Relaxed structures: Cs3Bi7Se12

A uniaxial stress strained Cs3Bi7Se12 along [100]. Positive strain is tensile. The atoms and the rest of the lattice relaxed, so that the only stress is the imposed one.

Cs3Bi7Se12 (Cm), relaxed in PBEsol (VASP):
{"group": "Cm", "cell": {"a": 27.21, "b": 4.188, "c": 13.144, "beta": 107.25}, "sites": [["Bi", "2a", 0.0877, 0, 0.2604], ["Bi", "2a", 0.1822, 0.5, 0.5211], ["Bi", "2a", 0.2213, 0.5, 0.21], ["Bi", "2a", 0.2772, 0, 0.7828], ["Bi", "2a", 0.3208, 0, 0.4762], ["Bi", "2a", 0.4147, 0.5, 0.7421], ["Bi", "2a", 0.4991, 0, 0.0046], ["Cs", "2a", 0.132, 0.5, 0.8642], ["Cs", "2a", 0.3606, 0, 0.1189], ["Cs", "2a", 0.4751, 0.5, 0.4315], ["Se", "2a", 0.0194, 0, 0.8657], ["Se", "2a", 0.0769, 0.5, 0.4113], ["Se", "2a", 0.1076, 0.5, 0.1226], ["Se", "2a", 0.1705, 0, 0.665], ["Se", "2a", 0.2026, 0, 0.3754], ["Se", "2a", 0.2271, 0, 0.0741], ["Se", "2a", 0.268, 0.5, 0.9158], ["Se", "2a", 0.3, 0.5, 0.6201], ["Se", "2a", 0.3316, 0.5, 0.3289], ["Se", "2a", 0.3927, 0, 0.8765], ["Se", "2a", 0.4261, 0, 0.5921], ["Se", "2a", 0.4802, 0.5, 0.1497]]}

Cs3Bi7Se12 (Cm), -1% uniaxial strain along [100], relaxed in PBEsol (VASP):
{"group": "Cm", "cell": {"a": 26.937, "b": 4.192, "c": 13.186, "beta": 106.98}, "sites": [["Bi", "2a", 0.0875, 0, 0.2598], ["Bi", "2a", 0.1816, 0.5, 0.5206], ["Bi", "2a", 0.2219, 0.5, 0.2108], ["Bi", "2a", 0.2765, 0, 0.7819], ["Bi", "2a", 0.3216, 0, 0.4771], ["Bi", "2a", 0.4151, 0.5, 0.7426], ["Bi", "2a", 0.4989, 0, 0.0049], ["Cs", "2a", 0.1316, 0.5, 0.8636], ["Cs", "2a", 0.361, 0, 0.1189], ["Cs", "2a", 0.4747, 0.5, 0.4314], ["Se", "2a", 0.0202, 0, 0.8674], ["Se", "2a", 0.076, 0.5, 0.4093], ["Se", "2a", 0.1079, 0.5, 0.1228], ["Se", "2a", 0.1689, 0, 0.6633], ["Se", "2a", 0.2029, 0, 0.3758], ["Se", "2a", 0.2273, 0, 0.075], ["Se", "2a", 0.2676, 0.5, 0.9148], ["Se", "2a", 0.3, 0.5, 0.6199], ["Se", "2a", 0.3328, 0.5, 0.3303], ["Se", "2a", 0.3923, 0, 0.8758], ["Se", "2a", 0.4276, 0, 0.5941], ["Se", "2a", 0.4794, 0.5, 0.149]]}

Cs3Bi7Se12 (Cm), +1% uniaxial strain along [100], relaxed in PBEsol (VASP):
{"group": "Cm", "cell": {"a": 27.482, "b": 4.185, "c": 13.101, "beta": 107.52}, "sites": [["Bi", "2a", 0.0879, 0, 0.2609], ["Bi", "2a", 0.1827, 0.5, 0.5215], ["Bi", "2a", 0.2207, 0.5, 0.2091], ["Bi", "2a", 0.278, 0, 0.7837], ["Bi", "2a", 0.32, 0, 0.4754], ["Bi", "2a", 0.4143, 0.5, 0.7417], ["Bi", "2a", 0.4992, 0, 0.0044], ["Cs", "2a", 0.1324, 0.5, 0.8644], ["Cs", "2a", 0.3601, 0, 0.1191], ["Cs", "2a", 0.4758, 0.5, 0.4326], ["Se", "2a", 0.0186, 0, 0.864], ["Se", "2a", 0.0778, 0.5, 0.4132], ["Se", "2a", 0.1073, 0.5, 0.1222], ["Se", "2a", 0.1721, 0, 0.6667], ["Se", "2a", 0.2023, 0, 0.3749], ["Se", "2a", 0.2268, 0, 0.073], ["Se", "2a", 0.2684, 0.5, 0.9168], ["Se", "2a", 0.2999, 0.5, 0.6203], ["Se", "2a", 0.3303, 0.5, 0.3274], ["Se", "2a", 0.3932, 0, 0.8773], ["Se", "2a", 0.4247, 0, 0.59], ["Se", "2a", 0.481, 0.5, 0.1506]]}

Cs3Bi7Se12 (Cm), +2% uniaxial strain along [100], relaxed in PBEsol (VASP):
{"group": "Cm", "cell": {"a": 27.754, "b": 4.184, "c": 13.053, "beta": 107.77}, "sites": [["Bi", "2a", 0.0007, 0.5, 0.996], ["Bi", "2a", 0.0863, 0, 0.2588], ["Bi", "2a", 0.1809, 0.5, 0.5255], ["Bi", "2a", 0.2212, 0.5, 0.2154], ["Bi", "2a", 0.28, 0, 0.7918], ["Bi", "2a", 0.3168, 0, 0.478], ["Bi", "2a", 0.4119, 0.5, 0.7387], ["Cs", "2a", 0.0231, 0, 0.5657], ["Cs", "2a", 0.1403, 0.5, 0.8805], ["Cs", "2a", 0.3673, 0, 0.1355], ["Se", "2a", 0.018, 0, 0.8485], ["Se", "2a", 0.0768, 0.5, 0.4122], ["Se", "2a", 0.1064, 0.5, 0.1219], ["Se", "2a", 0.1713, 0, 0.6743], ["Se", "2a", 0.2001, 0, 0.3795], ["Se", "2a", 0.2311, 0, 0.0821], ["Se", "2a", 0.2736, 0.5, 0.9282], ["Se", "2a", 0.2979, 0.5, 0.6255], ["Se", "2a", 0.3264, 0.5, 0.3316], ["Se", "2a", 0.3931, 0, 0.8784], ["Se", "2a", 0.4211, 0, 0.5849], ["Se", "2a", 0.4823, 0.5, 0.138]]}

Cs3Bi7Se12 (Cm), +2% uniaxial strain along [100], other dimensions held, relaxed in PBEsol (VASP):
{"group": "Cm", "cell": {"a": 27.754, "b": 4.188, "c": 13.168, "beta": 107.58}, "sites": [["Bi", "2a", 0.088, 0, 0.2608], ["Bi", "2a", 0.1831, 0.5, 0.5213], ["Bi", "2a", 0.2201, 0.5, 0.2096], ["Bi", "2a", 0.2787, 0, 0.7832], ["Bi", "2a", 0.3191, 0, 0.4752], ["Bi", "2a", 0.4139, 0.5, 0.7415], ["Bi", "2a", 0.4993, 0, 0.0042], ["Cs", "2a", 0.1335, 0.5, 0.8667], ["Cs", "2a", 0.3592, 0, 0.1176], ["Cs", "2a", 0.4768, 0.5, 0.4342], ["Se", "2a", 0.0176, 0, 0.8633], ["Se", "2a", 0.0789, 0.5, 0.4137], ["Se", "2a", 0.1068, 0.5, 0.1222], ["Se", "2a", 0.1737, 0, 0.667], ["Se", "2a", 0.2021, 0, 0.3746], ["Se", "2a", 0.2267, 0, 0.0743], ["Se", "2a", 0.2687, 0.5, 0.9156], ["Se", "2a", 0.2999, 0.5, 0.6203], ["Se", "2a", 0.3286, 0.5, 0.3271], ["Se", "2a", 0.3936, 0, 0.8772], ["Se", "2a", 0.423, 0, 0.5884], ["Se", "2a", 0.482, 0.5, 0.151]]}
